FeNiBr4 (C2/m)

FeNiBr4 was built from FeNiCl4 (C2/m; itself made from NiCl2 by substitution) by replacing Cl by Br.

We optimised the atoms and lattice with plane-wave rev-vdW-DF2 in VASP, keeping the symmetry.

Computing times, on virtual CPUs of a shared server
Method | k-points | One run
rev-vdW-DF2 (VASP) | 11×11×6 | 8.2 min on 16 CPUs
One run is the wall time to compute the 6-atom cell from scratch, at fixed geometry with those k-points, plus any analysis of its bands, orbitals and charges, which differs between methods.

The density of states is a broadened average over interpolated bands, and can be 20% or more from the value at the Fermi level itself. rev-vdW-DF2 often misses the gap of magnetic compounds like this one. The formation energy's elemental references include the Br2 molecule. The spins were started parallel, and another order may lie lower.

Monoclinic, C2/m (No. 12), with a = 12.424 Å, b = 3.665 Å, c = 6.393 Å, β = 99.8°
Br 4i (0.3800, 0, 0.133), 4i (0.1165, 0, 0.374)
Fe 2a (0, 0, 0)
Ni 2d (0, 1/2, 1/2)

Property | rev-vdW-DF2
Formation energy (eV/atom) | −0.611
Spin moment per atom (μB) | 1.00
Volume per atom (Å³) | 23.91
Density of states at E_F (states/eV per atom) | 0.74

It has no band gap in rev-vdW-DF2, and the states at the Fermi level are mainly Fe d.